Relaxed structures: Ga2AsP

Superlattices of Ga2AsP and In2AsP were built with (001) interfaces. Each has n planes of Ga and then n of In, and n was varied. Each stands free: its atoms and lattice relaxed, so the two kinds of layer share one in-plane lattice. The two pure crystals are given unstrained, in the same structure.

InGaAsP (Pmm2), 1 + 1 superlattice, relaxed in PBE (VASP):
{"group": "Pmm2", "cell": {"a": 4.111, "b": 4.138, "c": 5.88}, "sites": [["As", "1c", 0.5, 0, 0.2706], ["Ga", "1d", 0.5, 0.5, 0.5082], ["In", "1a", 0, 0, 0.9906], ["P", "1b", 0, 0.5, 0.7307]]}

InGaAsP (P-4m2), 2 + 2 superlattice, relaxed in PBE (VASP):
{"group": "P-4m2", "cell": {"a": 4.127, "c": 11.748}, "sites": [["As", "1a", 0, 0, 0], ["As", "1d", 0, 0, 0.5], ["Ga", "2g", 0, 0.5, 0.1202], ["In", "2g", 0, 0.5, 0.6385], ["P", "2f", 0.5, 0.5, 0.2308]]}

InGaAsP (Pmm2), 3 + 3 superlattice, relaxed in PBE (VASP):
{"group": "Pmm2", "cell": {"a": 4.124, "b": 4.133, "c": 17.621}, "sites": [["As", "1c", 0.5, 0, 0.0773], ["As", "1c", 0.5, 0, 0.4106], ["As", "1c", 0.5, 0, 0.769], ["Ga", "1a", 0, 0, 0.9971], ["Ga", "1d", 0.5, 0.5, 0.1573], ["Ga", "1d", 0.5, 0.5, 0.8483], ["In", "1a", 0, 0, 0.3181], ["In", "1a", 0, 0, 0.6758], ["In", "1d", 0.5, 0.5, 0.5029], ["P", "1b", 0, 0.5, 0.2311], ["P", "1b", 0, 0.5, 0.5896], ["P", "1b", 0, 0.5, 0.9229]]}

InGaAsP (P-4m2), 4 + 4 superlattice, relaxed in PBE (VASP):
{"group": "P-4m2", "cell": {"a": 4.128, "c": 23.492}, "sites": [["As", "2e", 0, 0, 0.1342], ["As", "2e", 0, 0, 0.3842], ["Ga", "2g", 0, 0.5, 0.4442], ["Ga", "2g", 0, 0.5, 0.6759], ["In", "2g", 0, 0.5, 0.2035], ["In", "2g", 0, 0.5, 0.9351], ["P", "1b", 0.5, 0.5, 0], ["P", "1c", 0.5, 0.5, 0.5], ["P", "2f", 0.5, 0.5, 0.2688]]}
